Relaxed structures: RuCo7Ni4

The amount of Pd in RuCo7Ni4 was varied, by putting it in place of one Ni atom (site 4 of 4) in cells of 36 and 12 atoms. In each cell the atoms and the lattice relaxed.

Pd substituting for Ni (site 4 of 4) in RuCo7Ni4 (P3m1), 8.33% Pd, spin-polarized, relaxed in PBEsol (VASP):
{"group": "P31m", "cell": {"a": 4.33, "c": 23.99}, "sites": [["Co", "1a", 0, 0, 0.0412], ["Co", "1a", 0, 0, 0.3731], ["Co", "1a", 0, 0, 0.7118], ["Co", "1a", 0, 0, 0.8758], ["Co", "2b", "1/3", "2/3", 0.0406], ["Co", "2b", "1/3", "2/3", 0.3737], ["Co", "2b", "1/3", "2/3", 0.7118], ["Co", "2b", "1/3", "2/3", 0.8758], ["Co", "3c", 0, 0.3329, 0.4553], ["Co", "3c", 0, 0.3391, 0.1208], ["Co", "3c", 0, 0.3394, 0.293], ["Ni", "2b", "1/3", "2/3", 0.2069], ["Ni", "3c", 0, 0.3329, 0.9581], ["Ni", "3c", 0, 0.3333, 0.6294], ["Ni", "3c", 0, 0.3334, 0.7937], ["Pd", "1a", 0, 0, 0.2069], ["Ru", "1a", 0, 0, 0.5409], ["Ru", "2b", "1/3", "2/3", 0.5408]]}

Pd substituting for Ni (site 4 of 4) in RuCo7Ni4 (P3m1), 25% Pd, spin-polarized, relaxed in PBEsol (VASP):
12
Lattice="2.5279 0 0 -1.2639 2.1892 0 0 0 24.0765" pbc="T T T"
Ni 1.264 0.73 1.077
Co 0 0 3.036
Ni 1.264 0.73 4.989
Co 0 0 6.939
Ni 1.264 0.73 8.903
Ru 0 0 11.008
Co 1.264 0.73 13.043
Co 0 0 14.995
Co 1.264 0.73 16.905
Pd 0 0 19.094
Co 1.264 0.73 21.285
Co 0 0 23.183
